Crystal record: Ba5SrSe2Te4 (C2/m)

This crystal was built from Sr3SeTe2 (Immm) by replacing 83.3% of the Sr by Ba in an ordered pattern.

The geometry is from r2SCAN (our DFT code, 500 eV cutoff) under symmetry constraints. Single-point runs followed with the hybrid HSE06 (our DFT code). Values from PBEsol (our DFT code) follow a separate relaxation.

Computing times, on virtual CPUs of a shared AMD EPYC server
Method | k-points | One run
r2SCAN (our DFT code) | 4×4×4 | 66 s on 2 CPUs
PBEsol (our DFT code) | 4×4×4 | 63 s on 1 CPU
HSE06 (our DFT code) | 2×2×2 | 45 s on 2 CPUs
DD-PBE0 (VASP) | 2×2×2 | not given
One run is the wall time to compute the 12-atom cell from scratch, at fixed geometry with those k-points, plus any analysis of its bands, orbitals and charges, which differs between methods. One run of DD-PBE0 (VASP) leaves out the run for its permittivity.

Spin-orbit coupling is left out of the properties listed below, though the crystal holds Te.

The crystal is monoclinic (C2/m). Its primitive cell in extended XYZ format, in Å:
12
Lattice="4.8359 6.9121 0 4.8342 -6.9109 0 -2.4179 -3.456 -7.2919" pbc="T T T"
Se 4.846 -3.393 0
Se 4.824 3.394 0
Ba 0 0 0
Ba 2.417 -3.455 -2.279
Ba 2.418 3.456 -2.302
Ba 0 0 -4.99
Ba 4.835 0.001 -5.012
Sr 4.835 0.001 0
Te 4.78 -3.459 -4.882
Te 0.054 -3.451 -4.882
Te 7.198 -0.003 -2.409
Te 2.472 0.005 -2.409

At 0 K, r2SCAN finds no imaginary vibration at the zone centre. Its r2SCAN energy of mixing from Sr3SeTe2 and Ba3SeTe2 in the Immm structure is +8 meV/atom.

Property | Method and value
Band gap (eV) | r2SCAN gives 2.07, HSE06 gives 2.43, PBEsol gives 1.52
Formation energy (eV/atom) | r2SCAN gives −2.178, PBEsol gives −1.860
Volume per atom (Å³) | r2SCAN gives 40.61, PBEsol gives 38.68
Mean static permittivity | r2SCAN gives 13.3, PBEsol gives 14.6
Bulk modulus (GPa) | PBEsol gives 35
Harmonic-mean hole mass (m_e) | r2SCAN gives 0.46, PBEsol gives 0.39

In r2SCAN the gap is indirect; the valence edge is mainly Te p; the conduction edge is mainly Ba d.